Crystal record: GdCu2P2 (P4/nmm)

This crystal was derived from LaCu2P2 (P4/nmm) by replacing La by Gd.

PBEsol: plane-wave DFT (VASP), gave the structure
HSE06: hybrid DFT (VASP), at the PBEsol geometry

Computing times, on virtual CPUs of a shared Intel Xeon server
Method | k-points | One run
PBEsol (VASP) | 7×7×3 | 3.5 min on 8 CPUs
r2SCAN (VASP) | 7×7×3 | 6.4 min on 16 CPUs
HSE06 (VASP) | 8×8×4 | 98 min on 16 CPUs
One run is the wall time to compute the 10-atom cell from scratch, at fixed geometry with those k-points, plus any analysis of its bands, orbitals and charges, which differs between methods. HSE06 (VASP) takes its exact exchange from every second k-point along each axis.

The formation energy's elemental references include orthorhombic P. PBEsol: Without U the 4f levels lie too near the Fermi level. HSE06: An open 4f shell can settle in one of several states. HSE06 tends to make a metal's bands too wide and its moments too large, so a GGA is often nearer to measurement. The density of states is a broadened average over interpolated bands, and can be 20% or more from the value at the Fermi level itself. The spins were started parallel, and another order may lie lower. A review of the runs doubts the density of states from PBEsol (VASP), as the average over energy may be far from the value at the Fermi level itself, and can even change the other way.

The crystal is tetragonal (P4/nmm). Its primitive cell in POSCAR format:
GdCu2P2
1.0
4.0734 0 0
0 4.0734 0
0 0 9.2518
P Cu Gd
4 4 2
Direct
0 0 0.5
0.5 0.5 0.5
0.5 0 0.8649
0 0.5 0.1351
0 0 0
0.5 0.5 0
0.5 0 0.6226
0 0.5 0.3774
0.5 0 0.2572
0 0.5 0.7428

At 0 K, the machine-learned potential PET-OMat-S finds a vibration that is very soft or unstable.

Property | Method and value
Formation energy (eV/atom) | PBEsol gives −0.722
Spin moment per atom (μB) | PBEsol gives 1.37, HSE06 gives 1.40
Volume per atom (Å³) | PBEsol gives 15.35
Density of states at E_F (states/eV per atom) | PBEsol gives 0.32, HSE06 gives 0.13

It has no band gap in PBEsol, and the states at the Fermi level are mainly Gd f. It has none in HSE06 either. OptPBE-vdW in the program VASP disagrees on the density of states at E_F, giving 0.59 states/eV per atom. r2SCAN-L in the program VASP has no result, as it failed a test of convergence.